Trigonal MnNiPdO6 from first principles

MnNiPdO6 was modelled from MnPd2O6 (P-31m) by replacing 50% of the Pd by Ni in an ordered pattern.

We optimised the atoms and lattice with plane-wave r2SCAN+rVV10 in our DFT code, keeping the symmetry. We then ran the hybrid HSE06 (VASP) on the result. For comparison we relaxed it with rVV10 (our DFT code).

Computing times, on virtual CPUs of a shared AMD EPYC server
Method | k-points | One run
r2SCAN+rVV10 (our DFT code) | 5×5×6 | 56 s on 1 CPU
r2SCAN+rVV10 (VASP) | 5×5×6 | not given
rVV10 (our DFT code) | 5×5×6 | 36 s on 1 CPU
r2SCAN+rVV10+SOC (VASP) | 5×5×6 | not given
MS2 (GPAW) | 5×5×6 | not given
MGGAC (VASP) | 5×5×6 | not given
HSE06 (VASP) | 3×3×3 | not given
B3LYP (our DFT code) | 3×3×3 | 60 s on 1 CPU
PBEsol+DMFT (w2dynamics) | 10×10×10 | not given
One run is the wall time to compute the 9-atom cell from scratch, at fixed geometry with those k-points, plus any analysis of its bands, orbitals and charges, which differs between methods. DMFT's k-points and times are for primitive cells, which can have fewer atoms, and one run covers its bands and all the iterations of its loop.

The formation energy's elemental references include antiferromagnetic fcc Mn. Bulk MnNiPdO6 was computed with parallel spins. At its relaxed geometry under rVV10, the lower of two antiparallel starts ends within 15 meV per magnetic atom, so the true order is left open.

The crystal is trigonal (P312). Its primitive cell in fractional coordinates:
a, b, c = 4.999, 4.999, 4.35 Å; α, β, γ = 90°, 90°, 120°
O 0.32 0.9828 0.2201
O 0.6629 0.9828 0.7799
O 0.0172 0.3371 0.2201
O 0.0172 0.68 0.7799
O 0.6629 0.68 0.2201
O 0.32 0.3371 0.7799
Mn 0 0 0
Ni 0.3333 0.6667 0
Pd 0.6667 0.3333 0

Property | r2SCAN+rVV10 | HSE06 | rVV10
Band gap (eV) | 1.01 | 2.38 | 0.43
Formation energy (eV/atom) | −1.111 | n/a | −1.033
Spin moment per atom (μB) | 0.33 | 0.33 | 0.33
Volume per atom (Å³) | 10.46 | n/a | 10.84
Bulk modulus (GPa) | n/a | n/a | 75

In r2SCAN+rVV10 the conduction edge is mainly Ni d and O p. In VASP, r2SCAN+rVV10 gives a band gap of 0.91 eV. Dynamical mean-field theory (PBEsol+DMFT in w2dynamics; U = 6.8 eV and J = 0.76 eV on Mn d; U = 8.9 eV and J = 0.93 eV on Ni d; U = 5.2 eV and J = 0.7 eV on Pd d; a static U of 8 eV on O p) describes the paramagnet at 600 K. Such results depend on U and J, and a gap is typically 0.6 eV off. The paramagnet is an insulator, whose states are 54% Mn and Ni and Pd d just below the gap and 52% just above. It has a gap of about 1.0 eV and unscreened d moments of up to 2.9 μB.

At 0 K, r2SCAN+rVV10 finds no imaginary vibration at the zone centre. Its r2SCAN+rVV10 energy of mixing from MnPd2O6 and MnNi2O6 in the P-31m structure is +8 meV/atom.